Relaxed structures: HgZnS2

In HgZnS2, every S atom was replaced by Se or Te. Each began in the structure of HgZnS2, and the atoms and the lattice relaxed within its symmetry.

HgZnSe2 (R3m), relaxed in PBE (VASP):
{"group": "R3m", "cell": {"a": 4.234, "c": 41.892}, "sites": [["Hg", "3a", 0, 0, 0.252], ["Hg", "3a", 0, 0, 0.4956], ["Se", "3a", 0, 0, 0.1883], ["Se", "3a", 0, 0, 0.4315], ["Se", "3a", 0, 0, 0.6877], ["Se", "3a", 0, 0, 0.9443], ["Zn", "3a", 0, 0, 0.0033], ["Zn", "3a", 0, 0, 0.7471]]}

HgZnTe2 (R3m), relaxed in PBE (VASP):
{"group": "R3m", "cell": {"a": 4.537, "c": 44.598}, "sites": [["Hg", "3a", 0, 0, 0.2518], ["Hg", "3a", 0, 0, 0.4967], ["Te", "3a", 0, 0, 0.188], ["Te", "3a", 0, 0, 0.4326], ["Te", "3a", 0, 0, 0.6876], ["Te", "3a", 0, 0, 0.9428], ["Zn", "3a", 0, 0, 0.0027], ["Zn", "3a", 0, 0, 0.7478]]}

HgZnSe2 (R3m), held on the lattice of HgZnS2, relaxed in PBE (VASP):
{"group": "R3m", "cell": {"a": 4.027, "c": 40.059}, "sites": [["Hg", "3a", 0, 0, 0.5058], ["Hg", "3a", 0, 0, 0.7483], ["Se", "3a", 0, 0, 0.0545], ["Se", "3a", 0, 0, 0.3122], ["Se", "3a", 0, 0, 0.5695], ["Se", "3a", 0, 0, 0.8116], ["Zn", "3a", 0, 0, 0.2527], ["Zn", "3a", 0, 0, 0.9955]]}
